Relaxed structures: CoH

In CoH, every Co atom was replaced by Li, Na or V. Each began in the structure of CoH, and the atoms and the lattice relaxed within its symmetry.

CoH (Fm-3m), spin-polarized, relaxed in WC (GPAW):
{"group": "Fm-3m", "cell": {"a": 3.666}, "sites": [["Co", "4a", 0, 0, 0], ["H", "4b", 0, 0, 0.5]]}

LiH (Fm-3m), relaxed in WC (GPAW):
{"group": "Fm-3m", "cell": {"a": 4.019}, "sites": [["H", "4b", 0, 0, 0.5], ["Li", "4a", 0, 0, 0]]}

NaH (Fm-3m), relaxed in WC (GPAW):
{"group": "Fm-3m", "cell": {"a": 4.802}, "sites": [["H", "4b", 0, 0, 0.5], ["Na", "4a", 0, 0, 0]]}

VH (Fm-3m), unstable to distortion according to a learned potential, relaxed in WC (GPAW):
{"group": "Fm-3m", "cell": {"a": 3.914}, "sites": [["H", "4b", 0, 0, 0.5], ["V", "4a", 0, 0, 0]]}

VH (Fm-3m), held on the lattice of CoH, relaxed in PBEsol (Quantum ESPRESSO):
{"group": "Fm-3m", "cell": {"a": 3.652}, "sites": [["H", "4b", 0, 0, 0.5], ["V", "4a", 0, 0, 0]]}

VH (Fm-3m), held on the lattice of CoH, relaxed in WC (GPAW):
{"group": "Fm-3m", "cell": {"a": 3.666}, "sites": [["H", "4b", 0, 0, 0.5], ["V", "4a", 0, 0, 0]]}

VH (Fm-3m), held on the lattice of CoH, relaxed in PBE (CP2K):
{"group": "Fm-3m", "cell": {"a": 3.705}, "sites": [["H", "4b", 0, 0, 0.5], ["V", "4a", 0, 0, 0]]}
